Computed properties of Rb2SrZn2SeS3 (Cm)

Rb2SrZn2SeS3 was built from Cs2SrZn2S4 (C2/m) by replacing Cs by Rb, then replacing 25% of the S by Se in an ordered pattern.

r2SCAN: meta-GGA DFT (VASP), gave the structure
G0W0@HSE06: many-body GW (VASP), at the r2SCAN geometry
PBEsol: plane-wave DFT (VASP), relaxed for itself

Computing times, on virtual CPUs of a shared Intel Xeon server
Method | k-points | One run
r2SCAN (VASP) | 6×4×6 | 3.8 min on 8 CPUs
PBEsol (VASP) | 6×4×6 | 4.9 min on 1 CPU
revTPSS (VASP) | 6×4×6 | 8.5 min on 4 CPUs
DD-r2SCANH (VASP) | 4×2×4 | 4 min on 16 CPUs
HSE06 (VASP) | 4×2×4 | 3.9 min on 16 CPUs
G0W0@HSE06 (VASP) | 3×2×3 | 47 min on 16 CPUs
evGW0@r2SCAN (VASP) | 3×2×3 | 31 min on 16 CPUs
One run is the wall time to compute the 9-atom cell from scratch, at fixed geometry with those k-points, plus any analysis of its bands, orbitals and charges, which differs between methods. One run of DD-r2SCANH (VASP) leaves out the run for its permittivity.

The G0W0@HSE06 gap is rough, as its basis and k-mesh aren't fully converged. The formation energy's elemental references include the S8 molecule.

The crystal is monoclinic (Cm). Its primitive cell in fractional coordinates:
a, b, c = 4.111, 8.01, 8.26 Å; α, β, γ = 110.19°, 104.41°, 90°
Se 0.2085 0.1687 0.417
S 0.7902 0.8462 0.5805
S 0.4696 0.2318 0.9392
S 0.5301 0.7618 0.0602
Zn 0.3282 0.0278 0.6564
Zn 0.6713 0.9672 0.3427
Sr 0.997 0.9951 0.994
Rb 0.1257 0.5455 0.2514
Rb 0.8793 0.456 0.7586

Property | r2SCAN | G0W0@HSE06 | PBEsol
Band gap (eV) | 2.62 | 3.94 | 2.08
Formation energy (eV/atom) | −1.444 | n/a | −1.239
Volume per atom (Å³) | 27.35 | n/a | 26.45
Harmonic-mean electron mass (m_e) | 0.290 | n/a | 0.256

In r2SCAN the gap is nearly direct; the valence edge is mainly S p; the conduction edge is mainly Zn s and S s. The self-consistent evGW0@r2SCAN in the program VASP gives a band gap of 3.93 eV. HLE16 in the program VASP disagrees on the harmonic-mean electron mass, giving 0.453 m_e.

At 0 K, the machine-learned potential MACE-MPA-0 finds no imaginary vibration in a supercell of 18 atoms.